Relaxed structures: NbW3CN3

In NbW3CN3, one W atom in 9 (next to 1 C and 5 N) was replaced by Mo, Sb or Bi. All runs used one cell of 24 atoms, in which the atoms and the lattice relaxed.

NbW3CN3 (Cm), relaxed in r2SCAN:
{"group": "Cm", "cell": {"a": 5.7, "b": 5.8, "c": 5.775, "beta": 119.53}, "sites": [["C", "2a", 0.1709, 0.5, 0.8344], ["N", "2a", 0.167, 0, 0.8376], ["N", "4b", 0.4151, 0.247, 0.331], ["Nb", "2a", 0.2498, 0, 0.5002], ["W", "2a", 0.2484, 0.5, 0.5015], ["W", "4b", 0.0001, 0.2508, 0.9988]]}

NbW3CN3 (Cm), relaxed in PBEsol:
{"group": "Cm", "cell": {"a": 5.674, "b": 5.773, "c": 5.747, "beta": 119.53}, "sites": [["C", "2a", 0.3294, 0, 0.1659], ["N", "2a", 0.333, 0.5, 0.1628], ["N", "4b", 0.0847, 0.253, 0.6687], ["Nb", "2a", 0.2508, 0.5, 0.5], ["W", "2a", 0.2516, 0, 0.4995], ["W", "4b", 0.4996, 0.2491, 0.0006]]}

Mo substituting for W (next to 1 C and 5 N) in NbW3CN3 (Cm), 1 in 9, relaxed in r2SCAN:
24
Lattice="0 -5.8011 0 0.004 2.9005 -5.0272 8.5407 -2.9005 -0.007" pbc="T T T"
N 7.124 -4.368 -3.368
N 4.294 -4.347 -3.374
N 4.294 -1.454 -3.374
N 1.412 -1.42 -3.372
N 7.124 -1.433 -3.368
N 1.412 1.42 -3.372
W 5.709 -5.801 -2.519
Nb 0.015 -2.901 -2.512
Mo 2.865 -2.901 -2.506
Nb 5.692 -2.901 -2.519
W 0.015 0 -2.513
Nb 2.851 0 -2.514
N 4.275 -5.801 -0.818
C 7.098 -5.801 -0.841
N 1.42 -2.901 -0.8
C 4.253 -2.901 -0.828
N 7.125 -2.901 -0.825
C 1.407 0 -0.833
W 5.69 -7.258 -0.009
W 8.536 -7.244 -0.009
W 2.842 -4.354 -0.005
W 8.536 -4.358 -0.009
W 5.69 -4.344 -0.009
W 2.842 -1.447 -0.005

Mo substituting for W (next to 1 C and 5 N) in NbW3CN3 (Cm), 1 in 9, relaxed in PBEsol:
24
Lattice="0 -5.7724 0 0.0039 2.8862 -5.0017 8.5021 -2.8862 -0.0068" pbc="T T T"
W 2.834 -1.446 -5.003
W 2.834 1.446 -5.003
N 4.271 -4.324 -3.354
N 1.409 -1.415 -3.352
N 4.271 -1.449 -3.354
N 1.409 1.415 -3.352
N 7.091 -4.346 -3.349
N 7.091 -1.426 -3.349
W 5.681 -5.772 -2.51
Nb 0.016 -2.886 -2.501
Mo 2.849 -2.886 -2.5
Nb 5.668 -2.886 -2.507
W 0.012 0 -2.504
Nb 2.84 0 -2.503
N 4.255 -5.772 -0.816
C 7.067 -5.772 -0.837
N 1.415 -2.886 -0.799
C 4.233 -2.886 -0.827
N 7.091 -2.886 -0.822
C 1.401 0 -0.83
W 5.665 -7.222 -0.006
W 8.498 -7.208 -0.007
W 5.665 -4.322 -0.006
W 8.498 -4.337 -0.007

Sb substituting for W (next to 1 C and 5 N) in NbW3CN3 (Cm), 1 in 9, relaxed in r2SCAN:
24
Lattice="0 -5.8524 0 -0.0017 2.9262 -5.0887 8.6639 -2.9262 0.0027" pbc="T T T"
W 2.881 -1.494 -5.054
W 2.881 1.494 -5.054
N 1.27 -1.374 -3.468
N 1.27 1.374 -3.468
N 4.507 -4.442 -3.441
N 7.229 -4.405 -3.424
N 4.507 -1.41 -3.441
N 7.229 -1.447 -3.424
W 5.823 -5.852 -2.573
Nb 8.653 -5.852 -2.569
Nb 5.804 -2.926 -2.559
W 8.64 -2.926 -2.568
Nb 2.877 0 -2.53
Sb 2.945 -2.926 -2.397
C 7.191 -5.852 -0.86
N 4.306 -5.852 -0.817
N 1.3 -2.926 -0.753
C 4.431 -2.926 -0.762
N 7.242 -2.926 -0.834
C 1.431 0 -0.84
W 5.798 -7.324 0
W 8.633 -7.305 -0.007
W 5.798 -4.381 0
W 8.633 -4.399 -0.007

Sb substituting for W (next to 1 C and 5 N) in NbW3CN3 (Cm), 1 in 9, relaxed in PBEsol:
24
Lattice="0 -5.821 0 0.0006 2.9105 -5.0633 8.6205 -2.9105 -0.0011" pbc="T T T"
W 2.871 -1.482 -5.032
W 2.871 1.482 -5.032
N 4.479 -4.421 -3.427
N 7.193 -4.381 -3.407
N 1.274 -1.366 -3.445
N 4.479 -1.4 -3.427
N 7.193 -1.44 -3.407
N 1.274 1.366 -3.445
W 5.793 -5.821 -2.561
Nb 8.614 -5.821 -2.556
W 8.595 -2.911 -2.555
Nb 5.774 -2.911 -2.548
Nb 2.867 0 -2.521
Sb 2.921 -2.911 -2.419
C 7.158 -5.821 -0.857
N 4.289 -5.821 -0.816
C 4.401 -2.911 -0.76
N 7.205 -2.911 -0.833
C 1.422 0 -0.836
N 1.3 -2.911 -0.748
W 5.769 -7.285 -0.002
W 8.591 -7.267 -0.007
W 5.769 -4.357 -0.002
W 8.591 -4.375 -0.007

Bi substituting for W (next to 1 C and 5 N) in NbW3CN3 (Cm), 1 in 9, relaxed in r2SCAN:
24
Lattice="0 -5.876 0 0.0021 2.938 -5.1079 8.6932 -2.938 -0.0037" pbc="T T T"
W 5.827 -4.419 -5.104
W 2.899 -1.489 -5.097
W 5.827 -1.457 -5.104
W 2.899 1.489 -5.097
N 4.549 -4.473 -3.462
N 1.26 -1.369 -3.477
N 4.549 -1.403 -3.462
N 1.26 1.369 -3.477
N 7.256 -4.422 -3.437
N 7.256 -1.454 -3.437
W 5.847 -5.876 -2.587
Nb 8.665 -5.876 -2.572
Nb 5.837 -2.938 -2.562
W 8.67 -2.938 -2.578
Bi 2.923 -2.938 -2.497
Nb 2.89 0 -2.542
C 7.213 -5.876 -0.86
C 1.44 -5.876 -0.841
N 4.31 -5.876 -0.818
C 4.479 -2.938 -0.753
N 7.273 -2.938 -0.836
N 1.281 -2.938 -0.737
W 8.659 -7.334 -0.005
W 8.659 -4.418 -0.005

Bi substituting for W (next to 1 C and 5 N) in NbW3CN3 (Cm), 1 in 9, relaxed in PBEsol:
24
Lattice="0 -5.8444 0 0.0037 2.9222 -5.0834 8.6514 -2.9222 -0.0064" pbc="T T T"
W 5.801 -4.394 -5.083
W 2.89 -1.479 -5.07
W 5.801 -1.45 -5.083
W 2.89 1.479 -5.07
N 1.259 -1.359 -3.458
N 1.259 1.359 -3.458
N 4.522 -4.452 -3.45
N 7.22 -4.398 -3.421
N 4.522 -1.392 -3.45
N 7.22 -1.447 -3.421
W 5.819 -5.844 -2.575
Nb 8.628 -5.844 -2.562
Nb 5.807 -2.922 -2.554
W 8.624 -2.922 -2.566
Bi 2.905 -2.922 -2.493
Nb 2.878 0 -2.535
C 7.182 -5.844 -0.859
C 1.431 -5.844 -0.838
N 4.3 -5.844 -0.819
N 7.237 -2.922 -0.836
N 1.279 -2.922 -0.731
C 4.45 -2.922 -0.747
W 8.618 -7.296 -0.006
W 8.618 -4.392 -0.006
